Tetragonal DyCeFe2Si2 from first principles

The starting structure is that of CeFeSi (P4/nmm), with half of the Ce replaced by Dy in one ordered arrangement.

We optimised the atoms and lattice with plane-wave PBEsol in VASP, keeping the symmetry. For comparison we relaxed it with the machine-learned potential PET-OMat-S.

Computing times, on virtual CPUs of a shared Intel Xeon server
Method | k-points | One run
PBEsol (VASP) | 9×9×6 | 4.6 min on 16 CPUs
PET-OMat-S | n/a | under 1 s on 1 CPU
One run is the wall time to compute the 6-atom cell from scratch, at fixed geometry with those k-points, plus any analysis of its bands, orbitals and charges, which differs between methods.

PBEsol: Without U the 4f levels lie too near the Fermi level. The density of states is a broadened average over interpolated bands, and can be 20% or more from the value at the Fermi level itself. The spins were started parallel, and another order may lie lower. The k-mesh alone can make changes of about 3% in the density of states, so its trend here is hardly resolved.

data_DyCeFe2Si2
_symmetry_space_group_name_H-M 'P4mm'
_symmetry_Int_Tables_number 99
_cell_length_a 3.996
_cell_length_b 3.996
_cell_length_c 6.441
_cell_angle_alpha 90
_cell_angle_beta 90
_cell_angle_gamma 90
loop_
_atom_site_label
_atom_site_fract_x
_atom_site_fract_y
_atom_site_fract_z
Si1 0 0 0.8191
Si2 0.5 0.5 0.1791
Fe1 0 0.5 0.0016
Ce1 0 0 0.3159
Dy1 0.5 0.5 0.6828

Property | Method and value
Formation energy (eV/atom) | PBEsol gives −0.677, PET-OMat-S gives −0.624
Spin moment per atom (μB) | PBEsol gives 0.80
Volume per atom (Å³) | PBEsol gives 17.14, PET-OMat-S gives 17.83
Bulk modulus (GPa) | PET-OMat-S gives 91
Density of states at E_F (states/eV per atom) | PBEsol gives 1.76

It has no band gap in PBEsol.

At 0 K, PET-OMat-S finds no imaginary vibration in a supercell of 48 atoms.